Relaxed structures: FePSe3

Biaxial strain was applied to FePSe3 in the (0001) plane. Positive strain is tensile. Indices refer to the conventional cell of the ordered crystal (R-3). The atoms and the rest of the lattice relaxed, so that the only stress is the imposed one.

FePSe3 (R-3), unstable to distortion according to a learned potential, relaxed in PBE+D3(BJ) (VASP) (doubtful):
{"group": "R-3", "cell": {"a": 6.16, "c": 17.052}, "sites": [["Fe", "6c", 0, 0, 0.1643], ["P", "6c", 0, 0, 0.4366], ["Se", "18f", 0.0039, 0.6265, 0.418]]}

FePSe3 (R-3), -1.2% biaxial strain in the (0001) plane, relaxed in PBE+D3(BJ) (VASP) (doubtful):
{"group": "R-3", "cell": {"a": 6.086, "c": 17.433}, "sites": [["Fe", "6c", 0, 0, 0.1642], ["P", "6c", 0, 0, 0.438], ["Se", "18f", 0.0045, 0.6267, 0.4185]]}

FePSe3 (R-3), -2.4% biaxial strain in the (0001) plane, relaxed in PBE+D3(BJ) (VASP) (doubtful):
{"group": "R-3", "cell": {"a": 6.012, "c": 17.778}, "sites": [["Fe", "6c", 0, 0, 0.1641], ["P", "6c", 0, 0, 0.4392], ["Se", "18f", 0.0049, 0.3783, 0.4188]]}

FePSe3 (R-3), -3.6% biaxial strain in the (0001) plane, relaxed in PBE+D3(BJ) (VASP) (doubtful):
{"group": "R-3", "cell": {"a": 5.938, "c": 18.203}, "sites": [["Fe", "6c", 0, 0, 0.1644], ["P", "6c", 0, 0, 0.4406], ["Se", "18f", 0.0046, 0.3786, 0.4194]]}

FePSe3 (R-3), -3.6% biaxial strain in the (0001) plane, other dimensions held, relaxed in PBE+D3(BJ) (VASP) (doubtful):
{"group": "R-3", "cell": {"a": 5.938, "c": 17.052}, "sites": [["Fe", "6c", 0, 0, 0.1631], ["P", "6c", 0, 0, 0.4368], ["Se", "18f", 0.0068, 0.3808, 0.4155]]}
